Computed properties of MoWPt4Pd4 (P21/m)

This crystal was modelled from WPt2Pd2 (C2/m) by making a 2 + 2 superlattice of W and Mo (100) planes ({100} on the underlying tetragonal axes).

Method
Structure relaxed by r2SCAN in the program VASP. Also run on that structure: GAM (VASP). Relaxed separately: PBEsol (VASP) and the machine-learned potential MACE-MPA-0.

Computing times, on virtual CPUs of a shared Intel Xeon server
Method | k-points | One run
r2SCAN (VASP) | 8×5×3 | not given
r2SCAN (GPAW) | 8×5×3 | 17 min on 8 CPUs
PBEsol (VASP) | 8×5×3 | not given
GAM (VASP) | 8×5×3 | not given
MACE-MPA-0 | n/a | under 1 s on 1 CPU
One run is the wall time to compute the 20-atom cell from scratch, at fixed geometry with those k-points, plus any analysis of its bands, orbitals and charges, which differs between methods.

GAM is a nonseparable gradient functional of the Minnesota family, made for molecules, including those with transition metals. The density of states is a broadened average over interpolated bands, and can be 20% or more from the value at the Fermi level itself.

Structure
data_MoWPt4Pd4
_symmetry_space_group_name_H-M 'P21/m'
_symmetry_Int_Tables_number 11
_cell_length_a 6.175
_cell_length_b 3.885
_cell_length_c 12.549
_cell_angle_alpha 90
_cell_angle_beta 90.7
_cell_angle_gamma 90
loop_
_atom_site_label
_atom_site_fract_x
_atom_site_fract_y
_atom_site_fract_z
Pd1 0.1465 0.75 0.5237
Pd2 0.1463 0.75 0.0235
Pd3 0.3537 0.75 0.2265
Pd4 0.6465 0.25 0.2736
Mo1 0.2497 0.25 0.3751
W1 0.2502 0.25 0.8749
Pt1 0.4585 0.25 0.5741
Pt2 0.458 0.25 0.0746
Pt3 0.0435 0.25 0.6758
Pt4 0.0401 0.25 0.1755

Stability
At 0 K, MACE-MPA-0 finds no imaginary vibration in a supercell of 80 atoms.

Properties
Formation energy (eV/atom): r2SCAN gives −0.211, PBEsol gives −0.237, MACE-MPA-0 gives −0.215
Volume per atom (Å³): r2SCAN gives 15.05, PBEsol gives 14.73, MACE-MPA-0 gives 15.33
Bulk modulus (GPa): MACE-MPA-0 gives 252
Density of states within 0.4 eV of E_F (states/eV per atom): r2SCAN gives 0.73, PBEsol gives 0.78, GAM gives 0.79

It has no band gap in r2SCAN, and the states at the Fermi level are mainly Pt d and Pd d.